Computed properties of NbNi2CoAl2 (Pmma)

This crystal was derived from NbRu2CoAl2 (Pmma; itself made from RuAl by substitution) by replacing Ru by Ni.

Structure relaxed by r2SCAN in our DFT code. Relaxed separately: the hybrid HSE06 (our DFT code), PBEsol (our DFT code) and the machine-learned potential SevenNet-0.

Computing times, on virtual CPUs of a shared AMD EPYC server
Method | k-points | One run
r2SCAN (our DFT code) | 7×10×2 | 69 s on 1 CPU
r2SCAN (VASP) | 7×10×2 | not given
PBEsol (our DFT code) | 7×10×2 | 47 s on 1 CPU
r2SCAN+rVV10 (our DFT code) | 7×10×2 | 77 s on 2 CPUs
HSE06 (our DFT code) | 7×10×2 | 1.7 min on 4 CPUs
SevenNet-0 | n/a | under 1 s on 1 CPU
One run is the wall time to compute the 12-atom cell from scratch, at fixed geometry with those k-points, plus any analysis of its bands, orbitals and charges, which differs between methods.

The properties listed below are for a state with no moment on Co or Ni. HSE06 tends to make a metal's bands too wide and its moments too large, so a GGA is often nearer to measurement. The density of states is a broadened average over interpolated bands, and can be 20% or more from the value at the Fermi level itself.

data_NbNi2CoAl2
_symmetry_space_group_name_H-M 'Pmma'
_symmetry_Int_Tables_number 51
_cell_length_a 4.15
_cell_length_b 2.78
_cell_length_c 12.911
_cell_angle_alpha 90
_cell_angle_beta 90
_cell_angle_gamma 90
loop_
_atom_site_label
_atom_site_fract_x
_atom_site_fract_y
_atom_site_fract_z
Al1 0.75 0 0.2305
Al2 0.25 0 0.0787
Co1 0.75 0.5 0.0765
Nb1 0.25 0 0.4261
Ni1 0.25 0.5 0.6195
Ni2 0.25 0.5 0.2391

Property | r2SCAN | HSE06 | PBEsol | SevenNet-0
Formation energy (eV/atom) | −0.415 | −0.376 | −0.456 | −0.482
Volume per atom (Å³) | 12.42 | 12.31 | 12.33 | 12.67
Density of states within 0.4 eV of E_F (states/eV per atom) | 0.62 | 0.43 | 0.66 | n/a

It has no band gap in r2SCAN, and the states at the Fermi level are mainly Ni d, Nb d and Co d. It has none in HSE06 either.

At 0 K, PBEsol finds it unstable against strain.